Computed properties of BeHgSiGeAs4 (I-4)

BeHgSiGeAs4 was built from BeCdSi2As4 (I-4) by replacing Cd by Hg, then making a 1 + 1 superlattice of Si and Ge (001) planes.

HSE06: hybrid DFT (VASP), gave the structure
r2SCAN: meta-GGA DFT (VASP), relaxed for itself
MACE-MPA-0: machine-learned potential, relaxed for itself
rSCAN: meta-GGA DFT (GPAW), at the HSE06 geometry

Computing times, on virtual CPUs of a shared Intel Xeon server
Method | k-points | One run
HSE06 (VASP) | 3×3×3 | not given
r2SCAN (VASP) | 5×5×5 | not given
rSCAN (GPAW) | 5×5×5 | 2.5 min on 2 CPUs
MACE-MPA-0 | n/a | under 1 s on 1 CPU
One run is the wall time to compute the 8-atom cell from scratch, at fixed geometry with those k-points, plus any analysis of its bands, orbitals and charges, which differs between methods. Semilocal runs correct the energies, forces and stresses of HSE06 (VASP) for a coarse k-mesh, and a single run's time leaves them out.

Spin-orbit coupling is left out of the properties listed below, though the crystal holds Hg. The HSE06 k-mesh is coarse, which can put its gap about 0.05 eV off.

Property | Method and value
Band gap (eV) | HSE06 gives 1.11, r2SCAN gives 0.68, rSCAN gives 0.68
Formation energy (eV/atom) | HSE06 gives −0.142, r2SCAN gives −0.117, MACE-MPA-0 gives −0.057
Volume per atom (Å³) | HSE06 gives 21.79, r2SCAN gives 21.92, MACE-MPA-0 gives 22.62
Bulk modulus (GPa) | MACE-MPA-0 gives 67
Harmonic-mean electron mass (m_e) | r2SCAN gives 0.227
Harmonic-mean hole mass (m_e) | r2SCAN gives 0.15

In HSE06 the gap is indirect; the valence edge is mainly As p. PBEsol in the program VASP disagrees on the band gap, giving 0.37 eV. The hybrid M08-SO in the program VASP has no result, as it failed a test of convergence.

At 0 K, MACE-MPA-0 finds no imaginary vibration in a supercell of 64 atoms.

Tetragonal, I-4 (No. 82), with a = 5.621 Å, c = 11.036 Å
Be 2a (0, 0, 0)
Ge 2b (0, 0, 1/2)
Si 2d (1/2, 0, 1/4)
As 8g (0.281, 0.245, 0.3828)
Hg 2c (0, 1/2, 1/4)

Be has 4 As at 2.29 Å; Si has 4 As at 2.36 Å; Hg has 4 As at 2.59 Å.